Relaxed structures: PbSiGe2

One point defect at a time was put into PbSiGe2: Pb-on-Si antisite; Ge vacancy (next to 1 Pb and 3 Si); Pb vacancy. The perfect cell has 32 atoms. Its lattice was held, and the atoms relaxed.

PbSiGe2 (Pmn21), relaxed in r2SCAN:
{"group": "Pmn2_1", "cell": {"a": 4.147, "b": 8.42, "c": 5.951}, "sites": [["Ge", "2a", 0, 0.3526, 0.2162], ["Ge", "2a", 0, 0.899, 0.2788], ["Pb", "2a", 0, 0.6381, 0.0018], ["Si", "2a", 0, 0.1111, 0.0032]]}

A neutral Pb-on-Si antisite in PbSiGe2 (Pmn21), 32-atom cell, relaxed in r2SCAN:
32
Lattice="-8.2931 0 -5.9509 8.2931 0 -5.9509 0 -8.4196 -5.9509" pbc="T T T"
Ge 0 -7.604 -16.179
Si -2.113 -7.462 -14.899
Si 2.113 -7.462 -14.899
Ge -2.096 -5.466 -13.576
Ge 2.096 -5.466 -13.576
Pb -4.137 -5.358 -11.873
Pb 4.137 -5.358 -11.873
Pb 0 -5.347 -11.905
Si 0 -0.942 -11.873
Ge -4.166 -2.96 -10.639
Ge 0 -2.967 -10.621
Ge 4.166 -2.96 -10.639
Ge -4.123 -7.546 -10.264
Ge 4.123 -7.546 -10.264
Ge 0 -7.397 -10.112
Pb -2.1 -3.072 -8.959
Pb 2.1 -3.072 -8.959
Si -2.088 -7.446 -8.867
Si 2.088 -7.446 -8.867
Pb -6.186 -3.065 -8.873
Pb 6.186 -3.065 -8.873
Ge -2.103 -5.428 -7.609
Ge 2.103 -5.428 -7.609
Ge -2.273 -0.858 -7.399
Ge 2.273 -0.858 -7.399
Ge -6.256 -0.842 -7.261
Ge 6.256 -0.842 -7.261
Pb 0 -0.957 -5.955
Pb 0 -5.457 -5.949
Si -4.207 -0.923 -5.943
Si 4.207 -0.923 -5.943
Ge 0 -3.188 -4.529

A neutral Pb-on-Si antisite in PbSiGe2 (Pmn21), 32-atom cell, relaxed in PBE:
32
Lattice="-8.3857 0 -6.0424 8.3857 0 -6.0424 0 -8.5305 -6.0424" pbc="T T T"
Ge 0 -7.712 -16.421
Si -2.138 -7.567 -15.128
Si 2.138 -7.567 -15.128
Ge -2.12 -5.546 -13.794
Ge 2.12 -5.546 -13.794
Pb -4.181 -5.43 -12.051
Pb 0 -5.424 -12.088
Pb 4.181 -5.43 -12.051
Si 0 -0.948 -12.052
Ge -4.214 -2.988 -10.812
Ge 0 -3.002 -10.796
Ge 4.214 -2.988 -10.812
Ge -4.168 -7.65 -10.418
Ge 4.168 -7.65 -10.418
Ge 0 -7.498 -10.257
Pb -2.125 -3.107 -9.099
Pb 2.125 -3.107 -9.099
Si -2.112 -7.549 -8.999
Si 2.112 -7.549 -8.999
Pb -6.255 -3.102 -9.006
Pb 6.255 -3.102 -9.006
Ge -2.132 -5.504 -7.734
Ge 2.132 -5.504 -7.734
Ge -2.304 -0.863 -7.51
Ge 2.304 -0.863 -7.51
Ge -6.328 -0.846 -7.367
Ge 6.328 -0.846 -7.367
Pb 0 -5.542 -6.045
Pb 0 -0.97 -6.041
Si -4.257 -0.925 -6.034
Si 4.257 -0.925 -6.034
Ge 0 -3.238 -4.604

A neutral Ge vacancy (next to 1 Pb and 3 Si) in PbSiGe2 (Pmn21), 32-atom cell, relaxed in r2SCAN:
31
Lattice="-8.2931 0 -5.9509 8.2931 0 -5.9509 0 -8.4196 -5.9509" pbc="T T T"
Ge -0.001 -7.603 -16.246
Si -2.073 -7.566 -14.871
Si 2.073 -7.433 -14.914
Ge 2.073 -5.163 -13.911
Ge -2.048 -5.512 -13.613
Pb 0.113 -5.415 -12.005
Pb 4.034 -5.415 -12.005
Pb -4.156 -5.343 -11.9
Si -0.112 -1.042 -11.881
Ge -0.151 -3.07 -10.602
Ge 4.297 -3.07 -10.602
Ge -4.817 -3.002 -10.509
Ge -4.146 -7.603 -10.295
Ge -0.013 -7.63 -10.334
Ge 4.159 -7.63 -10.334
Si 2.073 -7.537 -9.072
Pb -2.391 -3.144 -8.994
Pb 6.538 -3.144 -8.994
Si -2.073 -7.566 -8.92
Pb 2.073 -3.123 -8.946
Ge 2.073 -5.604 -7.68
Ge -2.099 -5.512 -7.662
Pb -6.22 -1.445 -7.601
Ge 2.073 -0.824 -7.355
Ge -2.02 -0.992 -7.279
Ge 6.167 -0.992 -7.279
Si 0.089 -1.052 -5.972
Si 4.057 -1.052 -5.972
Pb 0.009 -5.343 -5.949
Si -4.034 -1.042 -5.93
Ge 0.67 -3.002 -4.558

A neutral Ge vacancy (next to 1 Pb and 3 Si) in PbSiGe2 (Pmn21), 32-atom cell, relaxed in PBE:
31
Lattice="-8.3857 0 -6.0424 8.3857 0 -6.0424 0 -8.5305 -6.0424" pbc="T T T"
Ge 0.001 -7.72 -16.494
Si -2.093 -7.682 -15.101
Si 2.096 -7.549 -15.141
Ge 2.096 -5.212 -14.217
Ge -2.069 -5.603 -13.834
Pb 0.145 -5.487 -12.205
Pb 4.048 -5.487 -12.205
Pb -4.19 -5.403 -12.056
Si -0.107 -1.048 -12.079
Ge -0.137 -3.099 -10.784
Ge 4.33 -3.099 -10.784
Ge -4.878 -3.027 -10.63
Ge -4.194 -7.72 -10.452
Ge -0.01 -7.73 -10.487
Ge 4.203 -7.73 -10.487
Si 2.096 -7.626 -9.197
Si -2.1 -7.682 -9.058
Pb -2.398 -3.187 -9.137
Pb 2.096 -3.151 -9.076
Pb 6.591 -3.187 -9.137
Ge 2.096 -5.669 -7.791
Ge -2.124 -5.603 -7.792
Pb -6.289 -1.476 -7.747
Ge -2.036 -1.007 -7.382
Ge 6.229 -1.007 -7.382
Ge 2.096 -0.83 -7.446
Pb -0.003 -5.403 -6.014
Si 0.091 -1.067 -6.047
Si 4.102 -1.067 -6.047
Si -4.085 -1.048 -6.036
Ge 0.685 -3.027 -4.588

A neutral Pb vacancy in PbSiGe2 (Pmn21), 32-atom cell, relaxed in r2SCAN:
31
Lattice="-8.2931 0 -5.9509 8.2931 0 -5.9509 0 -8.4196 -5.9509" pbc="T T T"
Ge 0 -7.706 -16.067
Si -2.101 -7.46 -14.824
Si 2.101 -7.46 -14.824
Ge -2.171 -5.395 -13.563
Ge 2.171 -5.395 -13.563
Pb -4.445 -5.341 -11.962
Pb 4.445 -5.341 -11.962
Si 0 -0.84 -11.951
Pb 0 -5.324 -11.853
Ge -4.185 -2.974 -10.596
Ge 4.185 -2.974 -10.596
Ge 0 -2.82 -10.587
Ge 0 -7.627 -10.276
Ge -4.14 -7.492 -10.234
Ge 4.14 -7.492 -10.234
Pb -6.358 -3.034 -8.999
Pb 6.358 -3.034 -8.999
Si -2.018 -7.414 -8.905
Si 2.018 -7.414 -8.905
Pb -2.068 -3.144 -8.88
Pb 2.068 -3.144 -8.88
Ge -1.403 -5.472 -7.498
Ge 1.403 -5.472 -7.498
Ge -2.074 -0.891 -7.264
Ge 2.074 -0.891 -7.264
Ge -6.208 -0.824 -7.301
Ge 6.208 -0.824 -7.301
Si 0 -1.022 -5.934
Si -4.156 -0.914 -5.901
Si 4.156 -0.914 -5.901
Ge 0 -3.287 -4.989

A neutral Pb vacancy in PbSiGe2 (Pmn21), 32-atom cell, relaxed in PBE:
31
Lattice="-8.3857 0 -6.0424 8.3857 0 -6.0424 0 -8.5305 -6.0424" pbc="T T T"
Ge 0 -7.841 -16.305
Si -2.126 -7.562 -15.054
Si 2.126 -7.562 -15.054
Ge -2.175 -5.469 -13.784
Ge 2.175 -5.469 -13.784
Pb -4.47 -5.411 -12.158
Pb 4.47 -5.411 -12.158
Si 0 -0.862 -12.138
Pb 0 -5.39 -12.018
Ge -4.238 -2.997 -10.78
Ge 4.238 -2.997 -10.78
Ge 0 -2.842 -10.726
Ge 0 -7.732 -10.413
Ge -4.182 -7.588 -10.389
Ge 4.182 -7.588 -10.389
Pb -6.454 -3.073 -9.153
Pb 6.454 -3.073 -9.153
Si -2.044 -7.503 -9.03
Si 2.044 -7.503 -9.03
Pb -2.112 -3.204 -8.994
Pb 2.112 -3.204 -8.994
Ge -1.411 -5.557 -7.571
Ge 1.411 -5.557 -7.571
Ge -2.095 -0.896 -7.377
Ge 2.095 -0.896 -7.377
Ge -6.277 -0.832 -7.416
Ge 6.277 -0.832 -7.416
Si 0 -1.02 -6.029
Si -4.2 -0.91 -5.996
Si 4.2 -0.91 -5.996
Ge 0 -3.345 -5.149
